Computed properties of Ta2RhAl3 (P63/mmc)

Ta2RhAl3 was built from Ta2NiAl3 (P63/mmc) by replacing Ni by Rh.

We optimised the atoms and lattice with plane-wave r2SCAN in our DFT code, keeping the symmetry. For comparison we relaxed it with the hybrid HSE06 (our DFT code) and PBEsol (our DFT code).

Computing times, on virtual CPUs of a shared AMD EPYC server
Method | k-points | One run
r2SCAN (our DFT code) | 7×7×4 | 31 s on 1 CPU
PBEsol (our DFT code) | 7×7×4 | 22 s on 1 CPU
mBEEF (VASP) | 7×7×4 | not given
r2SCAN+rVV10 (our DFT code) | 7×7×4 | 20 s on 1 CPU
HSE06 (our DFT code) | 7×7×4 | 43 s on 6 CPUs
HSEsol+SOC (our DFT code) | 7×7×4 | 3.1 min on 16 CPUs
PBEsol+DMFT (w2dynamics) | 8×8×4 | not given
One run is the wall time to compute the 12-atom cell from scratch, at fixed geometry with those k-points, plus any analysis of its bands, orbitals and charges, which differs between methods. DMFT's k-points and times are for primitive cells, which can have fewer atoms, and one run covers its bands and all the iterations of its loop.

The resistivity is only the part that phonons cause in a perfect, ordered crystal, by the Boltzmann equation with harmonic phonons and no thermal expansion. In tests, half of 74 compounds measured 1.1 to 2 times r2SCAN's value, or 1.2 to 2.1 times PBEsol's, in part from their defects. A quarter measured more, carbides often several times as much, and a few about a third less than was computed. Spin-orbit coupling is left out, and can matter with Ta: in tests with Ta, W, Re, Ir and Pt, leaving it out put the resistivity 4 to 36% low. The mean over directions is the inverse of the mean conductivity, and is near a polycrystal's value. HSE06 tends to make a metal's bands too wide and its moments too large, so a GGA is often nearer to measurement.

Formation energy (eV/atom): r2SCAN gives −0.628, HSE06 gives −0.683, PBEsol gives −0.553
Volume per atom (Å³): r2SCAN gives 15.21, HSE06 gives 15.16, PBEsol gives 15.06
Resistivity from phonons at 300 K (mean over directions), in μΩ cm: r2SCAN gives 39.7, PBEsol gives 44.7
Bulk modulus (GPa): HSE06 gives 191, PBEsol gives 188

It has no band gap in r2SCAN, and the states at the Fermi level are mainly Ta d and Rh d. It has none in HSE06 or HSEsol+SOC either. Dynamical mean-field theory (PBEsol+DMFT in w2dynamics; U = 4.5 eV and J = 0.67 eV on Rh d) describes the paramagnet at 600 K. Such results depend on U and J. The paramagnet is a Fermi liquid. It has a mass enhancement of 1.0 and no large unscreened d moment.

At 0 K, r2SCAN finds no imaginary vibration in a supercell of 96 atoms.

data_Ta2RhAl3
_symmetry_space_group_name_H-M 'P63/mmc'
_symmetry_Int_Tables_number 194
_cell_length_a 5.146
_cell_length_b 5.146
_cell_length_c 7.957
_cell_angle_alpha 90
_cell_angle_beta 90
_cell_angle_gamma 120
loop_
_atom_site_label
_atom_site_fract_x
_atom_site_fract_y
_atom_site_fract_z
Al1 0.3393 0.1697 0.25
Rh1 0 0 0
Ta1 0.3333 0.6667 0.0705